Relaxed structures: Hf2Ti3N5

A uniaxial stress strained Hf2Ti3N5 along [0001]. Positive strain is tensile. Indices refer to the conventional cell of the ordered crystal (R-3m). On the cubic axes of the simpler crystal in which Ti and Hf aren't told apart, [0001] is of the type <111>. The atoms and the rest of the lattice relaxed, so that the only stress is the imposed one.

Hf2Ti3N5 (R-3m), relaxed in PBE (VASP):
{"group": "R-3m", "cell": {"a": 3.099, "c": 37.73}, "sites": [["Hf", "6c", 0, 0, 0.2026], ["N", "3b", 0, 0, 0.5], ["N", "6c", 0, 0, 0.096], ["N", "6c", 0, 0, 0.3015], ["Ti", "3a", 0, 0, 0], ["Ti", "6c", 0, 0, 0.3967]]}

Hf2Ti3N5 (R-3m), -0.5% uniaxial strain along [0001], relaxed in PBE (VASP):
{"group": "R-3m", "cell": {"a": 3.104, "c": 37.541}, "sites": [["Hf", "6c", 0, 0, 0.2026], ["N", "3b", 0, 0, 0.5], ["N", "6c", 0, 0, 0.096], ["N", "6c", 0, 0, 0.3015], ["Ti", "3a", 0, 0, 0], ["Ti", "6c", 0, 0, 0.3967]]}

Hf2Ti3N5 (R-3m), -1% uniaxial strain along [0001], relaxed in PBE (VASP):
{"group": "R-3m", "cell": {"a": 3.108, "c": 37.352}, "sites": [["Hf", "6c", 0, 0, 0.2026], ["N", "3b", 0, 0, 0.5], ["N", "6c", 0, 0, 0.096], ["N", "6c", 0, 0, 0.3015], ["Ti", "3a", 0, 0, 0], ["Ti", "6c", 0, 0, 0.3966]]}

Hf2Ti3N5 (R-3m), -1.5% uniaxial strain along [0001], relaxed in PBE (VASP):
{"group": "R-3m", "cell": {"a": 3.113, "c": 37.164}, "sites": [["Hf", "6c", 0, 0, 0.2027], ["N", "3b", 0, 0, 0.5], ["N", "6c", 0, 0, 0.096], ["N", "6c", 0, 0, 0.3015], ["Ti", "3a", 0, 0, 0], ["Ti", "6c", 0, 0, 0.3966]]}

Hf2Ti3N5 (R-3m), -1.5% uniaxial strain along [0001], other dimensions held, relaxed in PBE (VASP):
{"group": "R-3m", "cell": {"a": 3.099, "c": 37.164}, "sites": [["Hf", "6c", 0, 0, 0.2027], ["N", "3b", 0, 0, 0.5], ["N", "6c", 0, 0, 0.0959], ["N", "6c", 0, 0, 0.3015], ["Ti", "3a", 0, 0, 0], ["Ti", "6c", 0, 0, 0.3966]]}
